Relaxed structures: Li2MnFeO4

The amount of Mg in Li2MnFeO4 was varied, by putting it in place of one Li atom (site 2 of 2) in cells of 32 and 16 atoms. In each cell the atoms and the lattice relaxed.

Mg substituting for Li (site 2 of 2) in Li2MnFeO4 (Pmm2), 12.5% Mg, spin-polarized, relaxed in PBEsol (VASP):
{"group": "Fmm2", "cell": {"a": 8.327, "b": 11.35, "c": 11.657}, "sites": [["Fe", "4a", 0, 0, 0.0593], ["Fe", "4a", 0, 0, 0.5677], ["Fe", "8c", 0, 0.2414, 0.069], ["Li", "4a", 0, 0, 0.8027], ["Li", "8c", 0, 0.2447, 0.8043], ["Li", "16e", 0.2448, 0.125, 0.6934], ["Mg", "4a", 0, 0, 0.3084], ["Mn", "16e", 0.2438, 0.1252, 0.9369], ["O", "8b", 0.25, 0.25, 0.0517], ["O", "8b", 0.25, 0.25, 0.3268], ["O", "8c", 0, 0.1183, 0.1821], ["O", "8c", 0, 0.1187, 0.4448], ["O", "8c", 0, 0.1192, 0.6771], ["O", "8c", 0, 0.1201, 0.9367], ["O", "8d", 0.2341, 0, 0.0515], ["O", "8d", 0.2463, 0, 0.3261]]}

Mg substituting for Li (site 2 of 2) in Li2MnFeO4 (Pmm2), 25% Mg, spin-polarized, relaxed in PBEsol (VASP):
16
Lattice="-2.8702 4.1538 0 -2.8702 -4.1538 0 2.8702 0 5.9377" pbc="T T T"
O -2.87 -2.066 0.589
O -2.87 2.066 0.589
Fe 0 0 0.74
Fe -2.87 0 0.844
O -4.325 0 2.202
O -1.415 0 2.202
Li -1.435 -2.077 2.294
Li -1.435 2.077 2.294
Li -2.87 0 3.618
Mg 0 0 3.636
O 0 -2.051 3.892
O 0 2.051 3.892
Mn -1.435 -2.077 5.185
O -1.418 0 5.168
O 1.418 0 5.168
Mn -1.435 2.077 5.185
